CeAu4ZnGa (P42/mmc)

CeAu4ZnGa was built from CeAu4Zn2 (I4/mmm) by replacing 50% of the Zn by Ga in an ordered pattern, then rearranging the Ga and Zn atoms into a pattern of space group P42/mmc.

Method
PBEsol: plane-wave DFT (GPAW), gave the structure
PET-OMat-S: machine-learned potential, relaxed for itself

Computing times, on virtual CPUs of a shared AMD EPYC server
Method | k-points | One run
PBEsol (GPAW) | 6×5×5 | 2.8 min on 8 CPUs
OFR2 (VASP) | 6×5×5 | not given
r2SCAN (VASP) | 6×5×5 | not given
PET-OMat-S | n/a | under 1 s on 1 CPU
One run is the wall time to compute the 14-atom cell from scratch, at fixed geometry with those k-points, plus any analysis of its bands, orbitals and charges, which differs between methods.

A machine-learned potential finds that this structure, once disturbed, distorts and gains at least 7 meV per atom. The density of states is a broadened average over interpolated bands, and can be 20% or more from the value at the Fermi level itself. The spins were started parallel, and another order may lie lower. The k-mesh alone can make changes of about 3% in the density of states, so its trend here is hardly resolved.

Properties
Property | Method and value
Formation energy (eV/atom) | PBEsol gives −0.473, PET-OMat-S gives −0.476
Spin moment per atom (μB) | PBEsol gives 0.07
Volume per atom (Å³) | PBEsol gives 18.36, PET-OMat-S gives 19.81
Density of states within 0.4 eV of E_F (states/eV per atom) | PBEsol gives 1.58

It has no band gap in PBEsol, and the states at the Fermi level are mainly Ce f. r2SCAN in the program VASP disagrees on the density of states within 0.4 eV of E_F, giving 0.70 states/eV per atom. OFR2 in the program VASP disagrees on the density of states within 0.4 eV of E_F, giving 0.97 states/eV per atom. PBEsol in our DFT code has no result, as its electronic state failed the program's own checks. r2SCAN in our DFT code has no result, as it didn't converge within the allowed steps.

Stability
At 0 K, PET-OMat-S finds it unstable, with imaginary vibration at the zone centre (down to 38i cm⁻¹). In PBEsol another ordering, of space group P4/nmm, lies 6 meV/atom lower.

Structure
The crystal is tetragonal (P42/mmc). Its primitive cell in POSCAR format:
CeAu4ZnGa
1.0
0 0 5.3266
-6.9463 0 0
0 -6.9463 0
Ga Zn Ce Au
2 2 2 8
Direct
0.25 0 0.5
0.75 0 0.5
0.75 0.5 0
0.25 0.5 0
0 0 0
0.5 0.5 0.5
0 0.6977 0.7002
0.5 0.2002 0.1977
0.5 0.7998 0.8023
0 0.3023 0.2998
0.5 0.7998 0.1977
0 0.3023 0.7002
0.5 0.2002 0.8023
0 0.6977 0.2998